Relaxed structures: SrTi2SnO6

In SrTi2SnO6, every Sr atom was replaced by Ba or Pb. Each began in the structure of SrTi2SnO6, and the atoms and the lattice relaxed within its symmetry.

SrTi2SnO6 (P4/mmm), unstable to distortion according to a learned potential, relaxed in SCAN (VASP):
{"group": "P4/mmm", "cell": {"a": 3.908, "c": 7.821}, "sites": [["O", "1a", 0, 0, 0], ["O", "1b", 0, 0, 0.5], ["O", "4i", 0, 0.5, 0.2475], ["Sn", "1d", 0.5, 0.5, 0.5], ["Sr", "1c", 0.5, 0.5, 0], ["Ti", "2g", 0, 0, 0.2498]]}

BaTi2SnO6 (P4/mmm), unstable to distortion according to a learned potential, relaxed in SCAN (VASP):
{"group": "P4/mmm", "cell": {"a": 3.953, "c": 7.903}, "sites": [["Ba", "1c", 0.5, 0.5, 0], ["O", "1a", 0, 0, 0], ["O", "1b", 0, 0, 0.5], ["O", "4i", 0, 0.5, 0.256], ["Sn", "1d", 0.5, 0.5, 0.5], ["Ti", "2g", 0, 0, 0.2547]]}

PbTi2SnO6 (P4/mmm), unstable to distortion according to a learned potential, relaxed in SCAN (VASP):
{"group": "P4/mmm", "cell": {"a": 3.915, "c": 7.83}, "sites": [["O", "1a", 0, 0, 0], ["O", "1b", 0, 0, 0.5], ["O", "4i", 0, 0.5, 0.2512], ["Pb", "1c", 0.5, 0.5, 0], ["Sn", "1d", 0.5, 0.5, 0.5], ["Ti", "2g", 0, 0, 0.2506]]}

BaTi2SnO6 (P4/mmm), held on the lattice of SrTi2SnO6, relaxed in r2SCAN (VASP):
{"group": "P4/mmm", "cell": {"a": 3.916, "c": 7.839}, "sites": [["Ba", "1c", 0.5, 0.5, 0], ["O", "1a", 0, 0, 0], ["O", "1b", 0, 0, 0.5], ["O", "4i", 0, 0.5, 0.2557], ["Sn", "1d", 0.5, 0.5, 0.5], ["Ti", "2g", 0, 0, 0.2543]]}

BaTi2SnO6 (P4/mmm), held on the lattice of SrTi2SnO6, relaxed in PBEsol (VASP):
{"group": "P4/mmm", "cell": {"a": 3.898, "c": 7.803}, "sites": [["Ba", "1c", 0.5, 0.5, 0], ["O", "1a", 0, 0, 0], ["O", "1b", 0, 0, 0.5], ["O", "4i", 0, 0.5, 0.2549], ["Sn", "1d", 0.5, 0.5, 0.5], ["Ti", "2g", 0, 0, 0.2539]]}

BaTi2SnO6 (P4/mmm), held on the lattice of SrTi2SnO6, relaxed in SCAN (VASP):
{"group": "P4/mmm", "cell": {"a": 3.908, "c": 7.821}, "sites": [["Ba", "1c", 0.5, 0.5, 0], ["O", "1a", 0, 0, 0], ["O", "1b", 0, 0, 0.5], ["O", "4i", 0, 0.5, 0.256], ["Sn", "1d", 0.5, 0.5, 0.5], ["Ti", "2g", 0, 0, 0.2542]]}
